Relaxed structures: In2SeS

Sheets with different numbers of (0001) layers were taken from layered In2SeS, stacked as in the bulk. Each sheet stands free in vacuum, and its atoms and in-plane lattice relaxed.

A sheet of In2SeS (P3m1), 4 layers, relaxed in PBE+D3(BJ) (VASP):
16
Lattice="3.9574 0 0 -1.9787 3.4272 0 0 0 42.6822" pbc="T T F"
Se 0 0 6.5
In 1.979 1.142 7.834
In 1.979 1.142 10.63
S 0 0 11.767
S 1.979 1.142 14.6
In 0 2.285 15.735
In 0 2.285 18.529
Se 1.979 1.142 19.858
Se 0 0 22.821
In 1.979 1.142 24.153
In 1.979 1.142 26.947
S 0 0 28.082
S 1.979 1.142 30.919
In 0 2.285 32.056
In 0 2.285 34.852
Se 1.979 1.142 36.187
